Computed properties of Fe3NiGa12 (Amm2)

Fe3NiGa12 was built from CoGa3 (P42/mnm) by replacing Co by Ni, then replacing 75% of the Ni by Fe in an ordered pattern.

We optimised the atoms and lattice with plane-wave PBEsol in our DFT code, keeping the symmetry. We then ran the hybrid HSE06 (our DFT code) and r2SCAN (VASP) on the result. For comparison we relaxed it with the machine-learned potential MACE-MPA-0.

Computing times, on virtual CPUs of a shared Intel Xeon server
Method | k-points | One run
PBEsol (our DFT code) | 5×5×5 | 3 min on 2 CPUs
r2SCAN (VASP) | 5×5×5 | not given
HSE06 (our DFT code) | 5×5×5 | 3.9 min on 16 CPUs
MACE-MPA-0 | n/a | under 1 s on 1 CPU
One run is the wall time to compute the 16-atom cell from scratch, at fixed geometry with those k-points, plus any analysis of its bands, orbitals and charges, which differs between methods.

HSE06 tends to make a metal's bands too wide and its moments too large, so a GGA is often nearer to measurement. The density of states is a broadened average over interpolated bands, and can be 20% or more from the value at the Fermi level itself. The spins were started parallel, and another order may lie lower.

data_Fe3NiGa12
_symmetry_space_group_name_H-M 'Amm2'
_symmetry_Int_Tables_number 38
_cell_length_a 6.426
_cell_length_b 8.762
_cell_length_c 8.754
_cell_angle_alpha 90
_cell_angle_beta 90
_cell_angle_gamma 90
loop_
_atom_site_label
_atom_site_fract_x
_atom_site_fract_y
_atom_site_fract_z
Fe1 0 0 0.1498
Ni1 0 0 0.8413
Fe2 0.5 0.1553 0.4979
Ga1 0 0.2465 0.2518
Ga2 0.5 0.2577 0.2528
Ga3 0.2619 0 0.3423
Ga4 0.262 0 0.6512
Ga5 0.2423 0.1545 0.0042

Property | Method and value
Formation energy (eV/atom) | PBEsol gives −0.267, MACE-MPA-0 gives −0.228
Spin moment per atom (μB) | PBEsol gives 0.08, HSE06 gives 0.13, r2SCAN gives 0.12
Volume per atom (Å³) | PBEsol gives 15.40, MACE-MPA-0 gives 15.93
Bulk modulus (GPa) | MACE-MPA-0 gives 92
Density of states within 0.4 eV of E_F (states/eV per atom) | PBEsol gives 0.34, HSE06 gives 0.12, r2SCAN gives 0.22

It has no band gap in PBEsol. It has none in HSE06 either.

At 0 K, MACE-MPA-0 finds no imaginary vibration at the zone centre.